Relaxed structures: InGa3TeSe3

In InGa3TeSe3, a fraction x of the Ga atoms was replaced by Al. Every composition used one cell of 8 atoms with 3 of these sites, and the atoms and the lattice relaxed.

InGa3TeSe3 (Cm), relaxed in r2SCAN+D3(BJ) (our DFT code):
{"group": "Cm", "cell": {"a": 16.921, "b": 3.888, "c": 6.742, "beta": 97.69}, "sites": [["Ga", "2a", 0.0734, 0, 0.023], ["Ga", "2a", 0.416, 0, 0.4737], ["Ga", "2a", 0.4262, 0.5, 0.973], ["In", "2a", 0.0693, 0.5, 0.5246], ["Se", "2a", 0.1392, 0.5, 0.2016], ["Se", "2a", 0.3529, 0.5, 0.6217], ["Se", "2a", 0.3583, 0, 0.1146], ["Te", "2a", 0.1627, 0, 0.7338]]}

InGa3TeSe3 (Cm), relaxed in LDA (GPAW):
{"group": "Cm", "cell": {"a": 16.369, "b": 3.85, "c": 6.67, "beta": 97.75}, "sites": [["Ga", "2a", 0.076, 0, 0.0272], ["Ga", "2a", 0.085, 0.5, 0.5262], ["Ga", "2a", 0.4252, 0.5, 0.9769], ["In", "2a", 0.4285, 0, 0.4755], ["Se", "2a", 0.1468, 0.5, 0.8858], ["Se", "2a", 0.1518, 0, 0.3796], ["Se", "2a", 0.3559, 0, 0.797], ["Te", "2a", 0.3329, 0.5, 0.2658]]}

InGa3TeSe3 (Cm), relaxed in HSE06+D3(BJ) (our DFT code):
{"group": "Cm", "cell": {"a": 16.377, "b": 3.852, "c": 6.688, "beta": 97.81}, "sites": [["Ga", "2a", 0.0757, 0, 0.025], ["Ga", "2a", 0.4137, 0, 0.4724], ["Ga", "2a", 0.4237, 0.5, 0.9737], ["In", "2a", 0.0714, 0.5, 0.5228], ["Se", "2a", 0.1451, 0.5, 0.203], ["Se", "2a", 0.3488, 0.5, 0.6208], ["Se", "2a", 0.3529, 0, 0.1138], ["Te", "2a", 0.1668, 0, 0.7344]]}

InAlGa2TeSe3 (Cm), relaxed in rVV10 (our DFT code):
{"group": "Cm", "cell": {"a": 16.814, "b": 3.98, "c": 6.9, "beta": 97.56}, "sites": [["Al", "2a", 0.4177, 0.5, 0.9713], ["Ga", "2a", 0.0705, 0, 0.0235], ["Ga", "2a", 0.4187, 0, 0.4784], ["In", "2a", 0.0764, 0.5, 0.5199], ["Se", "2a", 0.144, 0.5, 0.1953], ["Se", "2a", 0.3503, 0.5, 0.6229], ["Se", "2a", 0.3543, 0, 0.1168], ["Te", "2a", 0.1662, 0, 0.7379]]}

InAlGa2TeSe3 (Cm), relaxed in LDA (GPAW):
{"group": "Cm", "cell": {"a": 16.441, "b": 3.849, "c": 6.663, "beta": 97.5}, "sites": [["Al", "2a", 0.081, 0, 0.0288], ["Ga", "2a", 0.0815, 0.5, 0.5223], ["Ga", "2a", 0.4278, 0.5, 0.9766], ["In", "2a", 0.4256, 0, 0.4785], ["Se", "2a", 0.1467, 0.5, 0.8826], ["Se", "2a", 0.151, 0, 0.3796], ["Se", "2a", 0.3552, 0, 0.8014], ["Te", "2a", 0.3332, 0.5, 0.2642]]}

InAlGa2TeSe3 (Cm), relaxed in HSE06+D3(BJ) (our DFT code):
{"group": "Cm", "cell": {"a": 16.429, "b": 3.85, "c": 6.679, "beta": 97.6}, "sites": [["Al", "2a", 0.4189, 0.5, 0.9715], ["Ga", "2a", 0.0728, 0, 0.0248], ["Ga", "2a", 0.417, 0, 0.4763], ["In", "2a", 0.0743, 0.5, 0.5207], ["Se", "2a", 0.1455, 0.5, 0.1989], ["Se", "2a", 0.3494, 0.5, 0.6209], ["Se", "2a", 0.3533, 0, 0.1164], ["Te", "2a", 0.1668, 0, 0.7365]]}

InAl2GaTeSe3 (Cm), relaxed in r2SCAN+D3(BJ) (our DFT code):
{"group": "Cm", "cell": {"a": 17.163, "b": 3.877, "c": 6.721, "beta": 97.92}, "sites": [["Al", "2a", 0.081, 0, 0.0272], ["Al", "2a", 0.4087, 0, 0.4661], ["Ga", "2a", 0.4319, 0.5, 0.9754], ["In", "2a", 0.0631, 0.5, 0.5302], ["Se", "2a", 0.1385, 0.5, 0.2093], ["Se", "2a", 0.3534, 0.5, 0.6209], ["Se", "2a", 0.3594, 0, 0.1089], ["Te", "2a", 0.1621, 0, 0.7281]]}

InAl2GaTeSe3 (Cm), relaxed in rVV10 (our DFT code):
{"group": "Cm", "cell": {"a": 17.027, "b": 3.95, "c": 6.872, "beta": 98.18}, "sites": [["Al", "2a", 0.0843, 0, 0.0289], ["Al", "2a", 0.4057, 0, 0.4633], ["Ga", "2a", 0.4315, 0.5, 0.9774], ["In", "2a", 0.0635, 0.5, 0.5291], ["Se", "2a", 0.1428, 0.5, 0.211], ["Se", "2a", 0.3501, 0.5, 0.6183], ["Se", "2a", 0.3551, 0, 0.1085], ["Te", "2a", 0.165, 0, 0.7295]]}

InAl2GaTeSe3 (Cm), relaxed in HSE06+D3(BJ) (our DFT code):
{"group": "Cm", "cell": {"a": 16.629, "b": 3.836, "c": 6.652, "beta": 97.97}, "sites": [["Al", "2a", 0.0826, 0, 0.0286], ["Al", "2a", 0.4071, 0, 0.4657], ["Ga", "2a", 0.4293, 0.5, 0.976], ["In", "2a", 0.0653, 0.5, 0.5278], ["Se", "2a", 0.1443, 0.5, 0.2102], ["Se", "2a", 0.3494, 0.5, 0.6205], ["Se", "2a", 0.3542, 0, 0.1083], ["Te", "2a", 0.166, 0, 0.7289]]}

InAl2GaTeSe3 (Cm), relaxed in rev-vdW-DF2 (CP2K):
{"group": "Cm", "cell": {"a": 17.104, "b": 3.922, "c": 6.809, "beta": 97.3}, "sites": [["Al", "2a", 0.0927, 0.5, 0.5322], ["Al", "2a", 0.4171, 0.5, 0.9755], ["Ga", "2a", 0.0686, 0, 0.0134], ["In", "2a", 0.4367, 0, 0.478], ["Se", "2a", 0.1456, 0.5, 0.8856], ["Se", "2a", 0.1478, 0, 0.3735], ["Se", "2a", 0.357, 0, 0.7968], ["Te", "2a", 0.3365, 0.5, 0.279]]}

InAl3TeSe3 (Cm), relaxed in rVV10 (our DFT code):
{"group": "Cm", "cell": {"a": 17.084, "b": 3.945, "c": 6.841, "beta": 97.88}, "sites": [["Al", "2a", 0.0801, 0, 0.0289], ["Al", "2a", 0.4101, 0, 0.468], ["Al", "2a", 0.4254, 0.5, 0.974], ["In", "2a", 0.0673, 0.5, 0.5258], ["Se", "2a", 0.1438, 0.5, 0.2063], ["Se", "2a", 0.351, 0.5, 0.6204], ["Se", "2a", 0.3552, 0, 0.111], ["Te", "2a", 0.1651, 0, 0.7317]]}

InAl3TeSe3 (Cm), relaxed in HSE06+D3(BJ) (our DFT code):
{"group": "Cm", "cell": {"a": 16.687, "b": 3.831, "c": 6.633, "beta": 97.77}, "sites": [["Al", "2a", 0.0805, 0, 0.0294], ["Al", "2a", 0.4102, 0, 0.4687], ["Al", "2a", 0.4242, 0.5, 0.9736], ["In", "2a", 0.0678, 0.5, 0.5251], ["Se", "2a", 0.1458, 0.5, 0.2076], ["Se", "2a", 0.3498, 0.5, 0.6206], ["Se", "2a", 0.3537, 0, 0.1108], ["Te", "2a", 0.1661, 0, 0.7303]]}

InAl3TeSe3 (Cm), relaxed in rev-vdW-DF2 (CP2K):
{"group": "Cm", "cell": {"a": 17.205, "b": 3.912, "c": 6.779, "beta": 97.8}, "sites": [["Al", "2a", 0.0738, 0, 0.0264], ["Al", "2a", 0.0889, 0.5, 0.5318], ["Al", "2a", 0.4204, 0.5, 0.9712], ["In", "2a", 0.4336, 0, 0.4737], ["Se", "2a", 0.1442, 0.5, 0.8896], ["Se", "2a", 0.1486, 0, 0.3796], ["Se", "2a", 0.3568, 0, 0.7927], ["Te", "2a", 0.3357, 0.5, 0.269]]}
